Relaxed structures: CaSbO4

Films of CaSbO4 were cut with (100) or (110) faces. Each has the bulk's composition, and bare surfaces. Indices refer to the conventional cell of the ordered crystal (P-1). The in-plane lattice was held at the bulk's, and all atoms relaxed.

CaSbO4 (P-1), relaxed in PBEsol:
{"group": "P-1", "cell": {"a": 5.245, "b": 5.538, "c": 6.237, "alpha": 73.77, "beta": 79.06, "gamma": 84.16}, "sites": [["Ca", "2i", 0.2092, 0.4219, 0.2641], ["O", "2i", 0.0151, 0.1614, 0.1124], ["O", "2i", 0.1657, 0.3575, 0.64], ["O", "2i", 0.4588, 0.7642, 0.0471], ["O", "2i", 0.4865, 0.0689, 0.3862], ["Sb", "2i", 0.2713, 0.0682, 0.856]]}

CaSbO4 (P-1), relaxed in r2SCAN:
{"group": "P-1", "cell": {"a": 5.225, "b": 5.552, "c": 6.236, "alpha": 74.03, "beta": 78.93, "gamma": 84.54}, "sites": [["Ca", "2i", 0.2105, 0.4211, 0.2657], ["O", "2i", 0.0163, 0.1564, 0.1148], ["O", "2i", 0.1691, 0.3574, 0.644], ["O", "2i", 0.4564, 0.7675, 0.0469], ["O", "2i", 0.4853, 0.0662, 0.3856], ["Sb", "2i", 0.2721, 0.0685, 0.8563]]}

The (100) surface of CaSbO4 (P-1), 15.4 Å film, relaxed in HSE06:
36
Lattice="6.2205 0.0216 0 -1.5274 5.3446 0 0 0 28.2714" pbc="T T F"
O -0.654 4.491 6.642
O 3.053 3.271 7.418
Ca 0.901 3.06 7.576
Sb 4.212 4.636 7.907
O 0.326 1.002 8.756
O 4.183 0.226 8.925
O 1.45 4.82 8.974
O -0.93 3.846 9.378
Sb 1.486 0.15 10.185
Ca 4.662 1.941 10.514
O 2.437 1.684 10.699
O -0.009 0.511 11.483
O 0.469 4.292 11.693
O 4.21 3.119 12.447
Ca 1.982 2.786 12.665
Sb -1.044 4.625 12.969
O 1.38 0.85 13.902
O 2.459 4.609 14.082
O 3.688 5.311 14.189
O 0.074 3.704 14.369
Sb 0.971 5.274 15.302
Ca 5.692 1.789 15.606
O 3.465 1.457 15.824
O 0.985 0.262 16.579
O 1.463 4.042 16.789
O 5.238 2.891 17.572
Ca 3.013 2.635 17.757
Sb -0.032 4.404 18.086
O 2.384 0.708 18.893
O 3.492 4.35 19.347
O 4.698 5.1 19.297
O 1.129 3.552 19.515
Sb 1.935 5.284 20.365
Ca 0.553 1.494 20.695
O 4.621 1.305 20.853
O 2.109 0.063 21.63

The (100) surface of CaSbO4 (P-1), 15.4 Å film, relaxed in PBEsol:
36
Lattice="6.2373 0.001 0 -1.5491 5.3168 0 0 0 28.2714" pbc="T T F"
O -0.663 4.498 6.599
O 3.003 3.275 7.345
Ca 0.858 3.079 7.558
Sb 4.192 4.627 7.856
O 0.301 1.062 8.739
O 4.196 0.243 8.93
O 1.43 4.8 8.949
O -0.949 3.834 9.337
Sb 1.48 0.18 10.163
Ca 4.678 1.944 10.504
O 2.459 1.716 10.678
O -0.006 0.57 11.486
O 0.446 4.257 11.669
O 4.17 3.086 12.422
Ca 1.952 2.768 12.643
Sb -1.069 4.605 12.962
O 1.374 0.871 13.921
O 2.447 4.56 14.069
O 3.685 5.279 14.203
O 0.07 3.65 14.35
Sb 0.963 5.233 15.309
Ca -0.509 1.753 15.628
O 3.51 1.436 15.849
O 0.997 0.264 16.602
O 1.449 3.951 16.786
O 5.221 2.806 17.594
Ca 3.002 2.578 17.767
Sb -0.037 4.341 18.108
O 2.392 0.687 18.934
O 3.485 4.279 19.341
O 4.702 5.039 19.322
O 1.142 3.459 19.532
Sb 1.94 5.212 20.416
Ca 0.586 1.443 20.713
O 4.678 1.247 20.927
O 2.107 0.023 21.672

The (100) surface of CaSbO4 (P-1), 15.4 Å film, relaxed in r2SCAN:
36
Lattice="6.2359 0.0137 0 -1.5379 5.3344 0 0 0 28.2714" pbc="T T F"
O -0.684 4.478 6.627
O 3.03 3.228 7.425
Ca 0.865 3.037 7.574
Sb 4.187 4.614 7.892
O 0.293 1.015 8.756
O 4.179 0.222 8.928
O 1.411 4.803 8.953
O -0.955 3.833 9.367
Sb 1.469 0.154 10.178
Ca 4.661 1.931 10.51
O 2.428 1.694 10.684
O -0.023 0.521 11.49
O 0.454 4.275 11.683
O 4.2 3.091 12.449
Ca 1.965 2.775 12.659
Sb -1.06 4.608 12.971
O 1.375 0.858 13.909
O 2.446 4.601 14.058
O 3.705 5.288 14.213
O 0.078 3.684 14.362
Sb 0.974 5.268 15.3
Ca 5.724 1.781 15.612
O 3.488 1.464 15.823
O 0.999 0.267 16.589
O 1.476 4.02 16.781
O 5.26 2.861 17.587
Ca 3.027 2.624 17.761
Sb -0.016 4.387 18.094
O 2.407 0.709 18.904
O 3.509 4.333 19.344
O 4.74 5.087 19.318
O 1.16 3.527 19.515
Sb 1.963 5.276 20.379
Ca 0.588 1.504 20.697
O 4.659 1.327 20.846
O 2.136 0.063 21.645

The (110) surface of CaSbO4 (P-1), 11.4 Å film, relaxed in HSE06:
36
Lattice="6.2204 0.0075 0 -0.5423 7.2364 0 0 0 23.0396" pbc="T T F"
O 5.753 0.651 6.575
O 5.481 4.818 6.765
Ca 1.006 2.732 7.288
O 1.634 5.248 7.291
Sb 0.064 6.553 7.372
O 3.247 2.971 7.546
O 2.854 5.783 7.79
O 1.755 0.665 8.029
Ca 3.965 0.858 8.148
Sb 4.244 4.396 8.266
O 5.151 6.153 8.92
O 5.678 3.129 8.955
O 3.707 4.194 10.181
O 4.303 1.251 10.499
Sb 5.188 3.028 10.896
Ca 5.649 6.661 11.144
O 0.451 1.702 11.333
O -0.052 4.482 11.545
O 1.648 6.742 11.495
O 1.688 2.285 11.706
Ca 2.168 4.57 11.896
Sb 3.171 0.966 12.144
O 4.056 2.744 12.54
O 4.11 7.037 12.859
O 2.682 0.865 14.085
O 2.666 5.078 14.12
Sb 3.573 6.835 14.774
Ca 4.394 3.136 14.892
O 0.384 3.322 15.011
O 4.963 5.448 15.25
O 5.112 1.024 15.494
Sb 1.533 4.67 15.667
O -0.037 5.976 15.748
Ca 1.133 1.255 15.752
O 2.336 6.413 16.275
O 2.606 3.343 16.464

The (110) surface of CaSbO4 (P-1), 11.4 Å film, relaxed in PBEsol:
36
Lattice="6.2373 0.0002 0 -0.5522 7.208 0 0 0 23.0396" pbc="T T F"
O 5.776 0.731 6.575
O 5.514 4.81 6.734
Ca 1.005 2.761 7.279
O 1.637 5.245 7.285
Sb 0.069 6.582 7.355
O 3.239 2.975 7.531
O 2.872 5.811 7.767
O 1.793 0.722 8.02
Ca 4 0.892 8.147
Sb 4.257 4.403 8.253
O 5.689 3.103 8.932
O 5.151 6.18 8.915
O 3.72 4.216 10.194
O 4.326 1.22 10.489
Sb 5.204 3.022 10.897
Ca 5.64 6.624 11.137
O 0.45 1.68 11.327
O 1.613 6.696 11.49
O -0.026 4.481 11.55
O 1.69 2.288 11.713
Ca 2.185 4.553 11.903
Sb 3.173 0.947 12.143
O 4.051 2.749 12.551
O 4.105 6.961 12.846
O 2.688 0.866 14.107
O 2.674 4.996 14.125
Sb 3.568 6.774 14.786
Ca 4.377 3.077 14.893
O 0.347 3.246 15.019
O 4.953 5.365 15.273
O 5.139 0.994 15.508
Sb 1.519 4.594 15.685
Ca 1.135 1.208 15.76
O -0.049 5.931 15.754
O 2.311 6.367 16.306
O 2.601 3.238 16.465

The (110) surface of CaSbO4 (P-1), 11.4 Å film, relaxed in r2SCAN:
36
Lattice="6.2359 0.0123 0 -0.5381 7.2325 0 0 0 23.0396" pbc="T T F"
O 5.782 0.695 6.58
O 5.524 4.829 6.758
Ca 1.021 2.758 7.284
O 1.647 5.249 7.31
Sb 0.088 6.578 7.373
O 3.27 2.986 7.541
O 2.894 5.812 7.787
O 1.779 0.695 8.044
Ca 3.999 0.881 8.156
Sb 4.275 4.412 8.263
O 5.176 6.18 8.92
O 5.707 3.131 8.956
O 3.73 4.216 10.186
O 4.323 1.247 10.495
Sb 5.209 3.036 10.904
Ca 5.658 6.658 11.144
O 0.446 1.691 11.341
O 1.649 6.735 11.478
O -0.04 4.484 11.562
O 1.702 2.296 11.699
Ca 2.187 4.573 11.896
Sb 3.174 0.963 12.136
O 4.06 2.752 12.544
O 4.115 7.015 12.853
O 2.676 0.868 14.084
O 2.669 5.052 14.119
Sb 3.57 6.82 14.776
Ca 4.384 3.118 14.884
O 0.368 3.292 14.996
O 4.951 5.42 15.253
O 5.113 1.013 15.499
Sb 1.521 4.641 15.667
O -0.038 5.97 15.729
Ca 1.126 1.229 15.755
O 2.321 6.403 16.282
O 2.601 3.304 16.46
